Relaxed structures: ZnTe

In ZnTe, a fraction x of the Zn atoms was replaced by Hg. Every composition used one cell of 12 atoms with 6 of these sites, and the atoms and the lattice relaxed.

Zn2HgTe3 (I212121), relaxed in PBEsol:
{"group": "I2_12_12_1", "cell": {"a": 4.409, "b": 7.473, "c": 19.538}, "sites": [["Hg", "4c", 0, 0.25, 0.3328], ["Te", "4a", 0.1952, 0, 0.75], ["Te", "4c", 0, 0.25, 0.0836], ["Te", "4c", 0, 0.25, 0.5756], ["Zn", "4b", 0.25, 0.0058, 0], ["Zn", "4c", 0, 0.25, 0.8374]]}

ZnHg2Te3 (I212121), unstable to distortion according to a learned potential, relaxed in PBEsol:
{"group": "I2_12_12_1", "cell": {"a": 4.418, "b": 7.805, "c": 19.944}, "sites": [["Hg", "4b", 0.25, 0.0076, 0], ["Hg", "4c", 0, 0.25, 0.3285], ["Te", "4a", 0.199, 0, 0.75], ["Te", "4c", 0, 0.25, 0.0917], ["Te", "4c", 0, 0.25, 0.583], ["Zn", "4c", 0, 0.25, 0.8324]]}

ZnHg5Te6 (I222), unstable to distortion according to a learned potential, relaxed in PBEsol:
{"group": "I222", "cell": {"a": 4.584, "b": 7.703, "c": 20.106}, "sites": [["Hg", "2d", 0, 0.5, 0], ["Hg", "8k", 0.2057, 0.2125, 0.3366], ["Te", "4j", 0, 0.5, 0.2508], ["Te", "8k", 0.2359, 0.2269, 0.08], ["Zn", "2b", 0, 0.5, 0.5]]}

HgTe (C222), relaxed in r2SCAN:
{"group": "C222", "cell": {"a": 4.605, "b": 7.975, "c": 10.374}, "sites": [["Hg", "2c", 0, 0.5, 0.5], ["Hg", "4k", 0.25, 0.25, 0.1667], ["Te", "2b", 0, 0.5, 0], ["Te", "4k", 0.25, 0.25, 0.6667]]}

HgTe (started in C222), relaxed in PBEsol:
{"group": "P6_422", "cell": {"a": 4.571, "c": 10.164}, "sites": [["Hg", "3c", 0, 0.5, "1/3"], ["Te", "3d", 0, 0.5, "5/6"]]}
